Relaxed structures: Sc4InGa3N8

One point defect at a time was put into Sc4InGa3N8: Sc vacancy (site 4 of 4); Ga vacancy (site 2 of 3). The perfect cell has 48 atoms. Its lattice was held, and the atoms relaxed.

Sc4InGa3N8 (P3m1), relaxed in r2SCAN+D3(BJ):
{"group": "P3m1", "cell": {"a": 3.385, "c": 21.379}, "sites": [["Ga", "1b", "1/3", "2/3", 0.1224], ["Ga", "1b", "1/3", "2/3", 0.6231], ["Ga", "1c", "2/3", "1/3", 0.0063], ["In", "1c", "2/3", "1/3", 0.7491], ["N", "1b", "1/3", "2/3", 0.2128], ["N", "1b", "1/3", "2/3", 0.4673], ["N", "1b", "1/3", "2/3", 0.7138], ["N", "1b", "1/3", "2/3", 0.9806], ["N", "1c", "2/3", "1/3", 0.0977], ["N", "1c", "2/3", "1/3", 0.3389], ["N", "1c", "2/3", "1/3", 0.5975], ["N", "1c", "2/3", "1/3", 0.8509], ["Sc", "1b", "1/3", "2/3", 0.3692], ["Sc", "1b", "1/3", "2/3", 0.8812], ["Sc", "1c", "2/3", "1/3", 0.2408], ["Sc", "1c", "2/3", "1/3", 0.4982]]}

A neutral Sc vacancy (site 4 of 4) in Sc4InGa3N8 (P3m1), 48-atom cell, spin-polarized, relaxed in r2SCAN:
{"group": "P31m", "cell": {"a": 5.881, "c": 21.463}, "sites": [["Ga", "1a", 0, 0, 0.3783], ["Ga", "1a", 0, 0, 0.8761], ["Ga", "2b", "1/3", "2/3", 0.378], ["Ga", "2b", "1/3", "2/3", 0.8764], ["Ga", "3c", 0, 0.6596, 0.9925], ["In", "3c", 0, 0.6681, 0.2518], ["N", "1a", 0, 0, 0.0086], ["N", "1a", 0, 0, 0.288], ["N", "1a", 0, 0, 0.5335], ["N", "1a", 0, 0, 0.7864], ["N", "2b", "1/3", "2/3", 0.0169], ["N", "2b", "1/3", "2/3", 0.2883], ["N", "2b", "1/3", "2/3", 0.5335], ["N", "2b", "1/3", "2/3", 0.7865], ["N", "3c", 0, 0.6423, 0.1528], ["N", "3c", 0, 0.6666, 0.6611], ["N", "3c", 0, 0.6667, 0.901], ["N", "3c", 0, 0.6672, 0.4041], ["Sc", "1a", 0, 0, 0.6309], ["Sc", "2b", "1/3", "2/3", 0.1173], ["Sc", "2b", "1/3", "2/3", 0.6309], ["Sc", "3c", 0, 0.6666, 0.7586], ["Sc", "3c", 0, 0.6667, 0.5026]]}

A neutral Sc vacancy (site 4 of 4) in Sc4InGa3N8 (P3m1), 48-atom cell, spin-polarized, relaxed in PBEsol:
{"group": "P31m", "cell": {"a": 5.866, "c": 21.344}, "sites": [["Ga", "1a", 0, 0, 0.3794], ["Ga", "1a", 0, 0, 0.8759], ["Ga", "2b", "1/3", "2/3", 0.3794], ["Ga", "2b", "1/3", "2/3", 0.876], ["Ga", "3c", 0, 0.6624, 0.9926], ["In", "3c", 0, 0.6678, 0.2509], ["N", "1a", 0, 0, 0.0079], ["N", "1a", 0, 0, 0.2882], ["N", "1a", 0, 0, 0.5341], ["N", "1a", 0, 0, 0.7851], ["N", "2b", "1/3", "2/3", 0.0165], ["N", "2b", "1/3", "2/3", 0.2889], ["N", "2b", "1/3", "2/3", 0.534], ["N", "2b", "1/3", "2/3", 0.7852], ["N", "3c", 0, 0.6399, 0.1526], ["N", "3c", 0, 0.6664, 0.9], ["N", "3c", 0, 0.6666, 0.6607], ["N", "3c", 0, 0.6674, 0.405], ["Sc", "1a", 0, 0, 0.6316], ["Sc", "2b", "1/3", "2/3", 0.1169], ["Sc", "2b", "1/3", "2/3", 0.6315], ["Sc", "3c", 0, 0.6667, 0.504], ["Sc", "3c", 0, 0.6668, 0.7583]]}

A neutral Sc vacancy (site 4 of 4) in Sc4InGa3N8 (P3m1), 48-atom cell, spin-polarized, relaxed in r2SCAN+D3(BJ):
{"group": "P31m", "cell": {"a": 5.863, "c": 21.379}, "sites": [["Ga", "1a", 0, 0, 0.3784], ["Ga", "1a", 0, 0, 0.8764], ["Ga", "2b", "1/3", "2/3", 0.378], ["Ga", "2b", "1/3", "2/3", 0.8767], ["Ga", "3c", 0, 0.6601, 0.9929], ["In", "3c", 0, 0.6686, 0.2514], ["N", "1a", 0, 0, 0.0093], ["N", "1a", 0, 0, 0.288], ["N", "1a", 0, 0, 0.5335], ["N", "1a", 0, 0, 0.7864], ["N", "2b", "1/3", "2/3", 0.0171], ["N", "2b", "1/3", "2/3", 0.2879], ["N", "2b", "1/3", "2/3", 0.5335], ["N", "2b", "1/3", "2/3", 0.7867], ["N", "3c", 0, 0.6465, 0.1521], ["N", "3c", 0, 0.6666, 0.6612], ["N", "3c", 0, 0.6669, 0.9012], ["N", "3c", 0, 0.667, 0.4039], ["Sc", "1a", 0, 0, 0.631], ["Sc", "2b", "1/3", "2/3", 0.1173], ["Sc", "2b", "1/3", "2/3", 0.631], ["Sc", "3c", 0, 0.6666, 0.7587], ["Sc", "3c", 0, 0.6666, 0.5026]]}

A neutral Ga vacancy (site 2 of 3) in Sc4InGa3N8 (P3m1), 48-atom cell, spin-polarized, relaxed in r2SCAN (doubtful: the cells may differ in a second way, such as a distortion that only some of them made, so their differences needn't come from the stated change):
{"group": "P31m", "cell": {"a": 5.881, "c": 21.463}, "sites": [["Ga", "1a", 0, 0, 0.8757], ["Ga", "2b", "1/3", "2/3", 0.3837], ["Ga", "2b", "1/3", "2/3", 0.8763], ["Ga", "3c", 0, 0.6679, 0.9939], ["In", "3c", 0, 0.6543, 0.254], ["N", "1a", 0, 0, 0.0234], ["N", "1a", 0, 0, 0.2729], ["N", "1a", 0, 0, 0.529], ["N", "1a", 0, 0, 0.7858], ["N", "2b", "1/3", "2/3", 0.0212], ["N", "2b", "1/3", "2/3", 0.2937], ["N", "2b", "1/3", "2/3", 0.5272], ["N", "2b", "1/3", "2/3", 0.7866], ["N", "3c", 0, 0.3804, 0.4189], ["N", "3c", 0, 0.6623, 0.1524], ["N", "3c", 0, 0.6655, 0.6581], ["N", "3c", 0, 0.6676, 0.9031], ["Sc", "1a", 0, 0, 0.1229], ["Sc", "1a", 0, 0, 0.6263], ["Sc", "2b", "1/3", "2/3", 0.1193], ["Sc", "2b", "1/3", "2/3", 0.6241], ["Sc", "3c", 0, 0.6657, 0.7556], ["Sc", "3c", 0, 0.6737, 0.4881]]}

A neutral Ga vacancy (site 2 of 3) in Sc4InGa3N8 (P3m1), 48-atom cell, spin-polarized, relaxed in r2SCAN+D3(BJ) (doubtful: the cells may differ in a second way, such as a distortion that only some of them made, so their differences needn't come from the stated change):
{"group": "P31m", "cell": {"a": 5.863, "c": 21.379}, "sites": [["Ga", "1a", 0, 0, 0.8757], ["Ga", "2b", "1/3", "2/3", 0.3836], ["Ga", "2b", "1/3", "2/3", 0.8764], ["Ga", "3c", 0, 0.668, 0.994], ["In", "3c", 0, 0.6558, 0.2543], ["N", "1a", 0, 0, 0.0234], ["N", "1a", 0, 0, 0.2753], ["N", "1a", 0, 0, 0.5289], ["N", "1a", 0, 0, 0.7856], ["N", "2b", "1/3", "2/3", 0.0212], ["N", "2b", "1/3", "2/3", 0.2938], ["N", "2b", "1/3", "2/3", 0.5266], ["N", "2b", "1/3", "2/3", 0.7865], ["N", "3c", 0, 0.3775, 0.4189], ["N", "3c", 0, 0.6625, 0.1527], ["N", "3c", 0, 0.6653, 0.6579], ["N", "3c", 0, 0.6676, 0.903], ["Sc", "1a", 0, 0, 0.123], ["Sc", "1a", 0, 0, 0.6262], ["Sc", "2b", "1/3", "2/3", 0.1196], ["Sc", "2b", "1/3", "2/3", 0.6238], ["Sc", "3c", 0, 0.6656, 0.7555], ["Sc", "3c", 0, 0.6748, 0.4876]]}
